Relaxed structures: SrZn2F6

In SrZn2F6, a fraction x of the F atoms was replaced by Cl. Every composition used one cell of 9 atoms with 6 of these sites, and the atoms and the lattice relaxed.

SrZn2F6 (C2/m), relaxed in r2SCAN+D4:
{"group": "C2/m", "cell": {"a": 10.155, "b": 4.0, "c": 7.367, "beta": 119.17}, "sites": [["F", "4i", 0.017, 0, 0.6843], ["F", "4i", 0.1582, 0.5, 0.1211], ["F", "4i", 0.2145, 0.5, 0.5851], ["Sr", "2a", 0, 0, 0], ["Zn", "4i", 0.1733, 0, 0.594]]}

SrZn2Cl2F4 (Cm), unstable to distortion according to a learned potential, relaxed in PBEsol:
{"group": "Cm", "cell": {"a": 9.943, "b": 4.572, "c": 7.289, "beta": 112.51}, "sites": [["Cl", "2a", 0.1772, 0.5, 0.5865], ["Cl", "2a", 0.1783, 0.5, 0.0921], ["F", "2a", 0.005, 0, 0.3254], ["F", "2a", 0.008, 0, 0.6837], ["F", "2a", 0.3157, 0, 0.4488], ["F", "2a", 0.3427, 0, 0.8718], ["Sr", "2a", 0.4481, 0.5, 0.9755], ["Zn", "2a", 0.1846, 0, 0.5995], ["Zn", "2a", 0.3403, 0.5, 0.4169]]}

SrZn2Cl2F4 (Cm), unstable to distortion according to a learned potential, relaxed in r2SCAN+D4:
{"group": "Cm", "cell": {"a": 9.899, "b": 4.572, "c": 7.305, "beta": 112.16}, "sites": [["Cl", "2a", 0.1747, 0.5, 0.5857], ["Cl", "2a", 0.1782, 0.5, 0.0935], ["F", "2a", 0.0064, 0, 0.3267], ["F", "2a", 0.0073, 0, 0.6828], ["F", "2a", 0.3176, 0, 0.4491], ["F", "2a", 0.341, 0, 0.8691], ["Sr", "2a", 0.4481, 0.5, 0.976], ["Zn", "2a", 0.1848, 0, 0.5987], ["Zn", "2a", 0.3418, 0.5, 0.4183]]}

SrZn2Cl4F2 (C2/m), relaxed in PBEsol:
{"group": "C2/m", "cell": {"a": 11.453, "b": 4.094, "c": 8.799, "beta": 112.36}, "sites": [["Cl", "4i", 0.0116, 0, 0.6823], ["Cl", "4i", 0.1797, 0.5, 0.1446], ["F", "4i", 0.2038, 0.5, 0.5495], ["Sr", "2a", 0, 0, 0], ["Zn", "4i", 0.1727, 0, 0.5707]]}

SrZn2Cl4F2 (C2/m), relaxed in r2SCAN+D4:
{"group": "C2/m", "cell": {"a": 11.44, "b": 4.054, "c": 8.842, "beta": 111.37}, "sites": [["Cl", "4i", 0.0093, 0, 0.6812], ["Cl", "4i", 0.1825, 0.5, 0.1438], ["F", "4i", 0.203, 0.5, 0.5494], ["Sr", "2a", 0, 0, 0], ["Zn", "4i", 0.1729, 0, 0.5723]]}

SrZn2Cl5F (Cm), unstable to distortion according to a learned potential, relaxed in PBEsol:
{"group": "Cm", "cell": {"a": 12.972, "b": 5.04, "c": 9.583, "beta": 127.94}, "sites": [["Cl", "2a", 0.0164, 0, 0.3141], ["Cl", "2a", 0.1686, 0.5, 0.2237], ["Cl", "2a", 0.22, 0.5, 0.8755], ["Cl", "2a", 0.3596, 0, 0.8245], ["Cl", "2a", 0.4796, 0.5, 0.6731], ["F", "2a", 0.2347, 0, 0.0755], ["Sr", "2a", 0.0201, 0, 0.0089], ["Zn", "2a", 0.1936, 0, 0.8371], ["Zn", "2a", 0.3073, 0.5, 0.1677]]}

SrZn2Cl5F (Cm), unstable to distortion according to a learned potential, relaxed in r2SCAN+D4:
{"group": "Cm", "cell": {"a": 13.159, "b": 5.017, "c": 9.386, "beta": 129.11}, "sites": [["Cl", "2a", 0.0197, 0, 0.3247], ["Cl", "2a", 0.1711, 0.5, 0.2299], ["Cl", "2a", 0.2171, 0.5, 0.8716], ["Cl", "2a", 0.3547, 0, 0.8145], ["Cl", "2a", 0.4766, 0.5, 0.6626], ["F", "2a", 0.2376, 0, 0.079], ["Sr", "2a", 0.0206, 0, 0.0088], ["Zn", "2a", 0.1919, 0, 0.8314], ["Zn", "2a", 0.3106, 0.5, 0.1776]]}

SrZn2Cl6 (C2/m), unstable to distortion according to a learned potential, relaxed in PBEsol:
{"group": "C2/m", "cell": {"a": 13.25, "b": 5.243, "c": 9.417, "beta": 129.62}, "sites": [["Cl", "4i", 0.0196, 0, 0.3257], ["Cl", "4i", 0.1543, 0.5, 0.2017], ["Cl", "4i", 0.2186, 0.5, 0.8628], ["Sr", "2a", 0, 0, 0], ["Zn", "4i", 0.1923, 0, 0.8269]]}

SrZn2Cl6 (C2/m), unstable to distortion according to a learned potential, relaxed in r2SCAN+D4:
{"group": "C2/m", "cell": {"a": 13.486, "b": 5.231, "c": 9.221, "beta": 130.84}, "sites": [["Cl", "4i", 0.0223, 0, 0.3356], ["Cl", "4i", 0.1569, 0.5, 0.2082], ["Cl", "4i", 0.2153, 0.5, 0.8563], ["Sr", "2a", 0, 0, 0], ["Zn", "4i", 0.1891, 0, 0.8161]]}
